Relaxed structures: Ni4Cu3Al

Films of Ni4Cu3Al with (100) faces were cut to different thicknesses. Each has the bulk's composition, and bare surfaces. Indices refer to the conventional cell of the ordered crystal (I4/mmm). On the tetragonal axes of the simpler crystal in which Al and Cu aren't told apart, (100) is of the type {110}. The in-plane lattice was held at the bulk's, and all atoms relaxed.

Ni4Cu3Al (I4/mmm), relaxed in PBEsol:
{"group": "I4/mmm", "cell": {"a": 3.616, "c": 13.426}, "sites": [["Al", "2b", 0, 0, 0.5], ["Cu", "2a", 0, 0, 0], ["Cu", "4e", 0, 0, 0.2497], ["Ni", "8g", 0, 0.5, 0.1251]]}

The (100) surface of Ni4Cu3Al (I4/mmm), 3.6 Å film, relaxed in r2SCAN:
16
Lattice="3.6283 0 0 0 13.4312 0 0 0 14.8086" pbc="T T F"
Cu 1.814 6.716 6.337
Al 1.814 0 6.525
Cu 1.814 3.319 6.517
Cu 1.814 10.112 6.517
Ni 0 5.048 6.556
Ni 0 8.383 6.556
Ni 0 1.609 6.68
Ni 0 11.822 6.68
Ni 1.814 5.106 8.129
Ni 1.814 8.325 8.129
Ni 1.814 1.667 8.253
Cu 0 3.397 8.292
Al 0 6.716 8.284
Cu 0 10.034 8.292
Ni 1.814 11.764 8.253
Cu 0 0 8.471

The (100) surface of Ni4Cu3Al (I4/mmm), 3.6 Å film, relaxed in PBEsol:
16
Lattice="3.6164 0 0 0 13.4257 0 0 0 14.8086" pbc="T T F"
Cu 1.808 6.713 6.365
Al 1.808 0 6.499
Cu 1.808 3.326 6.515
Cu 1.808 10.1 6.515
Ni 0 5.049 6.572
Ni 0 8.377 6.572
Ni 0 1.624 6.666
Ni 0 11.802 6.666
Ni 1.808 5.089 8.143
Ni 1.808 8.337 8.143
Ni 1.808 1.664 8.236
Ni 1.808 11.762 8.236
Cu 0 3.387 8.294
Al 0 6.713 8.309
Cu 0 10.038 8.294
Cu 0 0 8.443

The (100) surface of Ni4Cu3Al (I4/mmm), 5.4 Å film, relaxed in r2SCAN:
24
Lattice="3.6283 0 0 0 13.4312 0 0 0 16.6168" pbc="T T F"
Al 1.814 0 6.425
Cu 1.814 3.322 6.523
Cu 1.814 6.716 6.499
Cu 1.814 10.109 6.523
Ni 0 1.624 6.562
Ni 0 5.035 6.619
Ni 0 8.396 6.619
Ni 0 11.807 6.562
Cu 0 0 8.308
Ni 1.814 1.639 8.308
Cu 0 3.314 8.308
Ni 1.814 5.011 8.308
Al 0 6.716 8.308
Ni 1.814 8.421 8.308
Cu 0 10.117 8.308
Ni 1.814 11.793 8.308
Ni 0 5.035 9.998
Ni 0 8.396 9.998
Ni 0 1.624 10.055
Cu 1.814 3.322 10.094
Cu 1.814 6.716 10.117
Cu 1.814 10.109 10.094
Ni 0 11.807 10.055
Al 1.814 0 10.191

The (100) surface of Ni4Cu3Al (I4/mmm), 5.4 Å film, relaxed in PBEsol:
24
Lattice="3.6164 0 0 0 13.4257 0 0 0 16.6168" pbc="T T F"
Al 1.808 0 6.429
Cu 1.808 3.329 6.526
Cu 1.808 6.713 6.499
Cu 1.808 10.097 6.526
Ni 0 1.637 6.575
Ni 0 5.036 6.616
Ni 0 8.389 6.616
Ni 0 11.788 6.575
Cu 0 0 8.308
Ni 1.808 1.648 8.308
Cu 0 3.326 8.308
Ni 1.808 5.01 8.308
Al 0 6.713 8.308
Ni 1.808 8.416 8.308
Cu 0 10.1 8.308
Ni 1.808 11.778 8.308
Ni 0 1.637 10.042
Ni 0 5.036 10.001
Ni 0 8.389 10.001
Ni 0 11.788 10.042
Cu 1.808 3.329 10.091
Cu 1.808 6.713 10.118
Cu 1.808 10.097 10.091
Al 1.808 0 10.187

The (100) surface of Ni4Cu3Al (I4/mmm), 7.2 Å film, relaxed in r2SCAN:
32
Lattice="3.6283 0 0 0 13.4312 0 0 0 18.425" pbc="T T F"
Cu 1.814 6.716 6.44
Al 1.814 0 6.481
Cu 1.814 3.292 6.52
Cu 1.814 10.139 6.52
Ni 0 1.599 6.609
Ni 0 5.011 6.574
Ni 0 8.421 6.574
Ni 0 11.832 6.609
Ni 1.814 5.019 8.241
Al 0 6.716 8.249
Ni 1.814 8.412 8.241
Ni 1.814 1.652 8.336
Cu 0 3.329 8.306
Cu 0 10.102 8.306
Ni 1.814 11.779 8.336
Cu 0 0 8.399
Cu 1.814 6.716 10.026
Cu 1.814 3.386 10.119
Ni 0 5.064 10.089
Ni 0 8.368 10.089
Cu 1.814 10.045 10.119
Al 1.814 0 10.176
Ni 0 1.696 10.184
Ni 0 11.735 10.184
Ni 1.814 5.117 11.816
Ni 1.814 8.314 11.816
Ni 1.814 1.705 11.851
Cu 0 3.424 11.905
Al 0 6.716 11.944
Cu 0 10.007 11.905
Ni 1.814 11.726 11.851
Cu 0 0 11.985

The (100) surface of Ni4Cu3Al (I4/mmm), 7.2 Å film, relaxed in PBEsol:
32
Lattice="3.6164 0 0 0 13.4257 0 0 0 18.425" pbc="T T F"
Al 1.808 0 6.474
Cu 1.808 3.304 6.527
Cu 1.808 6.713 6.452
Cu 1.808 10.122 6.527
Ni 0 1.615 6.616
Ni 0 5.013 6.585
Ni 0 8.412 6.585
Ni 0 11.811 6.616
Ni 1.808 1.657 8.329
Cu 0 3.334 8.311
Ni 1.808 5.018 8.253
Al 0 6.713 8.263
Ni 1.808 8.407 8.253
Cu 0 10.092 8.311
Ni 1.808 11.769 8.329
Cu 0 0 8.388
Cu 1.808 6.713 10.037
Cu 1.808 3.379 10.113
Ni 0 5.056 10.096
Ni 0 8.37 10.096
Cu 1.808 10.046 10.113
Al 1.808 0 10.161
Ni 0 1.694 10.172
Ni 0 11.731 10.172
Ni 1.808 1.7 11.84
Ni 1.808 5.098 11.809
Ni 1.808 8.328 11.809
Ni 1.808 11.726 11.84
Cu 0 3.409 11.898
Cu 0 10.016 11.898
Cu 0 0 11.973
Al 0 6.713 11.95

The (100) surface of Ni4Cu3Al (I4/mmm), 9.0 Å film, relaxed in r2SCAN:
40
Lattice="3.6283 0 0 0 13.4312 0 0 0 20.2331" pbc="T T F"
Al 1.814 0 6.449
Cu 1.814 3.342 6.52
Cu 1.814 6.716 6.481
Cu 1.814 10.089 6.52
Ni 0 1.632 6.575
Ni 0 5.044 6.599
Ni 0 8.387 6.599
Ni 0 11.799 6.575
Cu 0 0 8.329
Ni 1.814 1.666 8.292
Cu 0 3.345 8.303
Ni 1.814 5.034 8.287
Al 0 6.716 8.307
Ni 1.814 8.397 8.287
Cu 0 10.087 8.303
Ni 1.814 11.765 8.292
Al 1.814 0 10.117
Ni 0 1.677 10.117
Cu 1.814 3.363 10.117
Ni 0 5.04 10.117
Cu 1.814 6.716 10.117
Ni 0 8.391 10.117
Cu 1.814 10.068 10.117
Ni 0 11.754 10.117
Cu 0 0 11.905
Ni 1.814 1.666 11.941
Cu 0 3.345 11.93
Ni 1.814 5.034 11.946
Al 0 6.716 11.926
Ni 1.814 8.397 11.946
Cu 0 10.087 11.93
Ni 1.814 11.765 11.941
Ni 0 5.044 13.634
Ni 0 8.387 13.634
Ni 0 1.632 13.658
Cu 1.814 3.342 13.713
Cu 1.814 10.089 13.713
Ni 0 11.799 13.658
Al 1.814 0 13.784
Cu 1.814 6.716 13.752

The (100) surface of Ni4Cu3Al (I4/mmm), 9.0 Å film, relaxed in PBEsol:
40
Lattice="3.6164 0 0 0 13.4257 0 0 0 20.2331" pbc="T T F"
Al 1.808 0 6.451
Cu 1.808 3.343 6.53
Cu 1.808 6.713 6.49
Cu 1.808 10.083 6.53
Ni 0 1.642 6.59
Ni 0 5.039 6.608
Ni 0 8.386 6.608
Ni 0 11.784 6.59
Cu 0 0 8.331
Ni 1.808 1.669 8.296
Cu 0 3.345 8.312
Ni 1.808 5.029 8.293
Al 0 6.713 8.313
Ni 1.808 8.397 8.293
Cu 0 10.08 8.312
Ni 1.808 11.757 8.296
Al 1.808 0 10.117
Ni 0 1.678 10.117
Cu 1.808 3.361 10.117
Ni 0 5.036 10.117
Cu 1.808 6.713 10.117
Ni 0 8.39 10.117
Cu 1.808 10.065 10.117
Ni 0 11.748 10.117
Cu 0 0 11.902
Ni 1.808 1.669 11.937
Cu 0 3.345 11.921
Ni 1.808 5.029 11.94
Al 0 6.713 11.921
Ni 1.808 8.397 11.94
Cu 0 10.08 11.921
Ni 1.808 11.757 11.937
Ni 0 1.642 13.643
Ni 0 5.039 13.625
Ni 0 8.386 13.625
Ni 0 11.784 13.643
Cu 1.808 3.343 13.704
Cu 1.808 6.713 13.743
Cu 1.808 10.083 13.704
Al 1.808 0 13.782
